LuNi2B2Si (I4/mmm)

This crystal was modelled from LuNi2B2C (I4/mmm) by replacing C by Si.

We optimised the atoms and lattice with plane-wave PBEsol in VASP, keeping the symmetry.

Computing times, on virtual CPUs of a shared server
Method | k-points | One run
PBEsol (VASP) | 10×10×10 | 2.6 min on 2 CPUs
One run is the wall time to compute the 6-atom cell from scratch, at fixed geometry with those k-points, plus any analysis of its bands, orbitals and charges, which differs between methods.

A machine-learned potential finds that this structure, once disturbed, distorts and gains at least 305 meV per atom. The density of states is a broadened average over interpolated bands, and can be 20% or more from the value at the Fermi level itself. The properties listed below are for a state with no moment on Ni. The plasma energy is the unscreened one, from the bands' slopes on the Fermi surface, which was sampled on a fine grid of its own, and not on the k-mesh. It is not the plasmon's energy, which is shifted by transitions between bands. Among metals that have been measured, Drude fits to optical data mostly come within 10% of such values for simple and noble metals. They are up to about 40% lower for transition metals and their compounds, and lower still for strongly correlated ones. The mean over directions is a root mean square. The product ρλ of resistivity and mean free path follows from the Fermi surface alone, which was sampled on a fine grid of its own, and not on the k-mesh. It assumes one mean free path λ for all electrons, and gives neither ρ nor λ by itself. The smaller it is, the less resistivity a thin film's or wire's surfaces add. As a guide to real films it is rough: among metals that have been measured, fits to resistivity against thickness match it for some, and are larger for most, at times tenfold. The mean over directions is a harmonic one.

The crystal is tetragonal, I4/mmm (No. 139), with a = 3.888 Å, c = 9.761 Å. Its sites are B 4e (0, 0, 0.297); Si 2b (0, 0, 1/2); Ni 4d (0, 1/2, 1/4); Lu 2a (0, 0, 0).

Formation energy (eV/atom): PBEsol gives −0.163
Volume per atom (Å³): PBEsol gives 12.30
Drude plasma energy (mean over directions), in eV: PBEsol gives 4.78
Resistivity times mean free path, ρλ (mean over directions), in 10⁻¹⁶ Ω m²: PBEsol gives 12.6
Density of states at E_F (states/eV per atom): PBEsol gives 0.35

It has no band gap in PBEsol.